Relaxed structures: Pt2Ni5

In Pt2Ni5, the spins of the Ni atoms were started parallel, alternating in sign from one plane of Ni to the next, or absent. Indices refer to the conventional cell of the ordered crystal (R-3m). On the cubic axes of the simpler crystal in which Ni and Pt aren't told apart, (11-20) is of the type {110}. The atoms, the lattice and the sizes of the moments relaxed in each state.

Pt2Ni5 (started in R-3m), spins alternating (11-20) planes, relaxed in PBEsol (VASP):
{"group": "C2/m", "cell": {"a": 4.526, "b": 2.609, "c": 14.275, "beta": 95.97}, "sites": [["Ni", "2a", 0, 0, 0], ["Ni", "4i", 0.1447, 0, 0.4339], ["Ni", "4i", 0.2109, 0.5, 0.1329], ["Pt", "4i", 0.072, 0.5, 0.7166]]}

Pt2Ni5 (R-3m), no spin, relaxed in PBEsol (VASP):
{"group": "R-3m", "cell": {"a": 2.61, "c": 42.609}, "sites": [["Ni", "3a", 0, 0, 0], ["Ni", "6c", 0, 0, 0.1446], ["Ni", "6c", 0, 0, 0.289], ["Pt", "6c", 0, 0, 0.4278]]}
